Relaxed structures: Ba2Tl2O5

Biaxial strain was applied to Ba2Tl2O5 in the (001) plane. Positive strain is tensile. The atoms and the rest of the lattice relaxed, so that the only stress is the imposed one.

Ba2Tl2O5 (Ima2), relaxed in N12 (VASP):
{"group": "Ima2", "cell": {"a": 16.874, "b": 6.324, "c": 6.088}, "sites": [["Ba", "8c", 0.1093, 0.0202, 0.0067], ["O", "4b", 0.25, 0.6183, 0.386], ["O", "8c", 0.0133, 0.7426, 0.2539], ["O", "8c", 0.1381, 0.0743, 0.4522], ["Tl", "4a", 0, 0, 0.4976], ["Tl", "4b", 0.25, 0.5578, 0.0256]]}

Ba2Tl2O5 (Ima2), relaxed in r2SCAN+SOC (our DFT code):
{"group": "Ima2", "cell": {"a": 17.201, "b": 6.275, "c": 6.066}, "sites": [["Ba", "8c", 0.11, 0.0156, 0.0019], ["O", "4b", 0.25, 0.6185, 0.3847], ["O", "8c", 0.0107, 0.7445, 0.2515], ["O", "8c", 0.1374, 0.0644, 0.4624], ["Tl", "4a", 0, 0, 0.4964], ["Tl", "4b", 0.25, 0.5533, 0.022]]}

Ba2Tl2O5 (Ima2), -2.4% biaxial strain in the (001) plane, relaxed in r2SCAN (our DFT code):
{"group": "Ima2", "cell": {"a": 16.79, "b": 6.133, "c": 6.231}, "sites": [["Ba", "8c", 0.1097, 0.5117, 0.4908], ["O", "4b", 0.25, 0.1199, 0.1247], ["O", "8c", 0.0119, 0.2428, 0.2441], ["O", "8c", 0.1367, 0.5679, 0.0486], ["Tl", "4a", 0, 0, 0.4997], ["Tl", "4b", 0.25, 0.0503, 0.474]]}

Ba2Tl2O5 (Ima2), -2.4% biaxial strain in the (001) plane, relaxed in PBEsol (our DFT code):
{"group": "Ima2", "cell": {"a": 16.483, "b": 6.157, "c": 6.227}, "sites": [["Ba", "8c", 0.1092, 0.0146, 0.0127], ["O", "4b", 0.25, 0.6184, 0.3772], ["O", "8c", 0.0137, 0.7408, 0.2586], ["O", "8c", 0.1373, 0.0761, 0.4423], ["Tl", "4a", 0, 0, 0.5019], ["Tl", "4b", 0.25, 0.5544, 0.0286]]}

Ba2Tl2O5 (Ima2), -2.4% biaxial strain in the (001) plane, relaxed in r2SCAN+SOC (our DFT code):
{"group": "Ima2", "cell": {"a": 16.789, "b": 6.124, "c": 6.223}, "sites": [["Ba", "8c", 0.1099, 0.5114, 0.4908], ["O", "4b", 0.25, 0.1204, 0.1255], ["O", "8c", 0.0117, 0.2429, 0.244], ["O", "8c", 0.1367, 0.5674, 0.0481], ["Tl", "4a", 0, 0, 0.4994], ["Tl", "4b", 0.25, 0.0499, 0.4746]]}

Ba2Tl2O5 (Ima2), -2.4% biaxial strain in the (001) plane, relaxed in HSE06 (our DFT code):
{"group": "Ima2", "cell": {"a": 16.65, "b": 6.131, "c": 6.221}, "sites": [["Ba", "8c", 0.1093, 0.5136, 0.4898], ["O", "4b", 0.25, 0.122, 0.1257], ["O", "8c", 0.0129, 0.2424, 0.2446], ["O", "8c", 0.1377, 0.5704, 0.0491], ["Tl", "4a", 0, 0, 0.5002], ["Tl", "4b", 0.25, 0.0531, 0.4723]]}

Ba2Tl2O5 (Ima2), -1.2% biaxial strain in the (001) plane, relaxed in r2SCAN (our DFT code):
{"group": "Ima2", "cell": {"a": 16.996, "b": 6.208, "c": 6.151}, "sites": [["Ba", "8c", 0.1097, 0.5139, 0.4944], ["O", "4b", 0.25, 0.1187, 0.1197], ["O", "8c", 0.0114, 0.2436, 0.2463], ["O", "8c", 0.1369, 0.5663, 0.0432], ["Tl", "4a", 0, 0, 0.5017], ["Tl", "4b", 0.25, 0.052, 0.476]]}

Ba2Tl2O5 (Ima2), -1.2% biaxial strain in the (001) plane, relaxed in PBEsol (our DFT code):
{"group": "Ima2", "cell": {"a": 16.685, "b": 6.232, "c": 6.145}, "sites": [["Ba", "8c", 0.1092, 0.5169, 0.4907], ["O", "4b", 0.25, 0.1173, 0.1185], ["O", "8c", 0.0131, 0.2417, 0.2431], ["O", "8c", 0.1374, 0.5744, 0.0525], ["Tl", "4a", 0, 0, 0.4999], ["Tl", "4b", 0.25, 0.0559, 0.4742]]}

Ba2Tl2O5 (Ima2), -1.2% biaxial strain in the (001) plane, relaxed in r2SCAN+SOC (our DFT code):
{"group": "Ima2", "cell": {"a": 16.995, "b": 6.2, "c": 6.143}, "sites": [["Ba", "8c", 0.1099, 0.5136, 0.4945], ["O", "4b", 0.25, 0.1192, 0.1205], ["O", "8c", 0.0112, 0.2437, 0.2462], ["O", "8c", 0.137, 0.5658, 0.0428], ["Tl", "4a", 0, 0, 0.5014], ["Tl", "4b", 0.25, 0.0517, 0.4765]]}

Ba2Tl2O5 (Ima2), -1.2% biaxial strain in the (001) plane, relaxed in HSE06 (our DFT code):
{"group": "Ima2", "cell": {"a": 16.854, "b": 6.206, "c": 6.147}, "sites": [["Ba", "8c", 0.1093, 0.5159, 0.4931], ["O", "4b", 0.25, 0.1212, 0.1211], ["O", "8c", 0.0123, 0.2432, 0.2463], ["O", "8c", 0.138, 0.5688, 0.0448], ["Tl", "4a", 0, 0, 0.5019], ["Tl", "4b", 0.25, 0.0547, 0.4739]]}

Ba2Tl2O5 (Ima2), +1.2% biaxial strain in the (001) plane, relaxed in r2SCAN (our DFT code):
{"group": "Ima2", "cell": {"a": 17.409, "b": 6.359, "c": 6.0}, "sites": [["Ba", "8c", 0.11, 0.0179, 0.9986], ["O", "4b", 0.25, 0.6175, 0.3905], ["O", "8c", 0.0104, 0.745, 0.2492], ["O", "8c", 0.1377, 0.0636, 0.4665], ["Tl", "4a", 0, 0, 0.4942], ["Tl", "4b", 0.25, 0.5552, 0.0214]]}

Ba2Tl2O5 (Ima2), +1.2% biaxial strain in the (001) plane, relaxed in PBEsol (our DFT code):
{"group": "Ima2", "cell": {"a": 17.09, "b": 6.384, "c": 5.989}, "sites": [["Ba", "8c", 0.1095, 0.521, 0.4976], ["O", "4b", 0.25, 0.1168, 0.1095], ["O", "8c", 0.0123, 0.2431, 0.247], ["O", "8c", 0.1379, 0.5718, 0.0424], ["Tl", "4a", 0, 0, 0.5038], ["Tl", "4b", 0.25, 0.0585, 0.4782]]}

Ba2Tl2O5 (Ima2), +1.2% biaxial strain in the (001) plane, relaxed in r2SCAN+SOC (our DFT code):
{"group": "Ima2", "cell": {"a": 17.408, "b": 6.35, "c": 5.993}, "sites": [["Ba", "8c", 0.1102, 0.5176, 0.5015], ["O", "4b", 0.25, 0.1181, 0.1102], ["O", "8c", 0.0103, 0.245, 0.2507], ["O", "8c", 0.1379, 0.5633, 0.033], ["Tl", "4a", 0, 0, 0.5057], ["Tl", "4b", 0.25, 0.055, 0.479]]}

Ba2Tl2O5 (Ima2), +1.2% biaxial strain in the (001) plane, relaxed in HSE06 (our DFT code):
{"group": "Ima2", "cell": {"a": 17.264, "b": 6.357, "c": 6.003}, "sites": [["Ba", "8c", 0.1098, 0.5203, 0.4997], ["O", "4b", 0.25, 0.1199, 0.1117], ["O", "8c", 0.0105, 0.2448, 0.2502], ["O", "8c", 0.1387, 0.5652, 0.0358], ["Tl", "4a", 0, 0, 0.5053], ["Tl", "4b", 0.25, 0.0577, 0.4768]]}

Ba2Tl2O5 (Ima2), +2.4% biaxial strain in the (001) plane, relaxed in r2SCAN (our DFT code):
{"group": "Ima2", "cell": {"a": 17.616, "b": 6.434, "c": 5.932}, "sites": [["Ba", "8c", 0.1102, 0.52, 0.5043], ["O", "4b", 0.25, 0.1174, 0.1049], ["O", "8c", 0.0098, 0.2453, 0.2524], ["O", "8c", 0.1384, 0.5628, 0.03], ["Tl", "4a", 0, 0, 0.5076], ["Tl", "4b", 0.25, 0.0569, 0.4796]]}

Ba2Tl2O5 (Ima2), +2.4% biaxial strain in the (001) plane, relaxed in PBEsol (our DFT code):
{"group": "Ima2", "cell": {"a": 17.293, "b": 6.459, "c": 5.915}, "sites": [["Ba", "8c", 0.1096, 0.5232, 0.5014], ["O", "4b", 0.25, 0.1165, 0.1045], ["O", "8c", 0.0116, 0.2433, 0.2488], ["O", "8c", 0.1384, 0.5705, 0.0374], ["Tl", "4a", 0, 0, 0.5061], ["Tl", "4b", 0.25, 0.06, 0.4796]]}

Ba2Tl2O5 (Ima2), +2.4% biaxial strain in the (001) plane, relaxed in N12 (VASP):
{"group": "Ima2", "cell": {"a": 17.274, "b": 6.476, "c": 5.945}, "sites": [["Ba", "8c", 0.1096, 0.5248, 0.4997], ["O", "4b", 0.25, 0.1178, 0.1059], ["O", "8c", 0.0116, 0.2433, 0.2487], ["O", "8c", 0.1389, 0.5717, 0.0395], ["Tl", "4a", 0, 0, 0.5056], ["Tl", "4b", 0.25, 0.0608, 0.478]]}

Ba2Tl2O5 (Ima2), +2.4% biaxial strain in the (001) plane, relaxed in r2SCAN+SOC (our DFT code):
{"group": "Ima2", "cell": {"a": 17.615, "b": 6.426, "c": 5.925}, "sites": [["Ba", "8c", 0.1104, 0.5195, 0.5044], ["O", "4b", 0.25, 0.1179, 0.1054], ["O", "8c", 0.0097, 0.2454, 0.2524], ["O", "8c", 0.1385, 0.5624, 0.0295], ["Tl", "4a", 0, 0, 0.5076], ["Tl", "4b", 0.25, 0.0566, 0.4798]]}

Ba2Tl2O5 (Ima2), +2.4% biaxial strain in the (001) plane, relaxed in HSE06 (our DFT code):
{"group": "Ima2", "cell": {"a": 17.468, "b": 6.432, "c": 5.936}, "sites": [["Ba", "8c", 0.11, 0.0223, 0.9973], ["O", "4b", 0.25, 0.6197, 0.393], ["O", "8c", 0.0097, 0.7453, 0.248], ["O", "8c", 0.1393, 0.0637, 0.4677], ["Tl", "4a", 0, 0, 0.4931], ["Tl", "4b", 0.25, 0.5594, 0.0225]]}

Ba2Tl2O5 (Ima2), +2.4% biaxial strain in the (001) plane, other dimensions held, relaxed in r2SCAN (our DFT code):
{"group": "Ima2", "cell": {"a": 17.616, "b": 6.434, "c": 6.072}, "sites": [["Ba", "8c", 0.1099, 0.5204, 0.5012], ["O", "4b", 0.25, 0.1181, 0.1105], ["O", "8c", 0.0091, 0.2451, 0.251], ["O", "8c", 0.1385, 0.5624, 0.0336], ["Tl", "4a", 0, 0, 0.5058], ["Tl", "4b", 0.25, 0.0584, 0.4773]]}

Ba2Tl2O5 (Ima2), +2.4% biaxial strain in the (001) plane, other dimensions held, relaxed in PBEsol (our DFT code):
{"group": "Ima2", "cell": {"a": 17.293, "b": 6.459, "c": 6.066}, "sites": [["Ba", "8c", 0.1093, 0.5239, 0.4971], ["O", "4b", 0.25, 0.117, 0.1108], ["O", "8c", 0.0106, 0.2428, 0.2466], ["O", "8c", 0.1386, 0.57, 0.043], ["Tl", "4a", 0, 0, 0.5037], ["Tl", "4b", 0.25, 0.0616, 0.4772]]}

Ba2Tl2O5 (Ima2), +2.4% biaxial strain in the (001) plane, other dimensions held, relaxed in r2SCAN+SOC (our DFT code):
{"group": "Ima2", "cell": {"a": 17.615, "b": 6.426, "c": 6.066}, "sites": [["Ba", "8c", 0.11, 0.02, 0.9985], ["O", "4b", 0.25, 0.6186, 0.3889], ["O", "8c", 0.009, 0.7451, 0.2491], ["O", "8c", 0.1387, 0.0622, 0.4669], ["Tl", "4a", 0, 0, 0.4942], ["Tl", "4b", 0.25, 0.5583, 0.0225]]}

Ba2Tl2O5 (Ima2), +2.4% biaxial strain in the (001) plane, other dimensions held, relaxed in HSE06 (our DFT code):
{"group": "Ima2", "cell": {"a": 17.468, "b": 6.432, "c": 6.073}, "sites": [["Ba", "8c", 0.1097, 0.5233, 0.4997], ["O", "4b", 0.25, 0.1206, 0.1127], ["O", "8c", 0.0089, 0.245, 0.2507], ["O", "8c", 0.1394, 0.5636, 0.0354], ["Tl", "4a", 0, 0, 0.5054], ["Tl", "4b", 0.25, 0.0608, 0.4756]]}
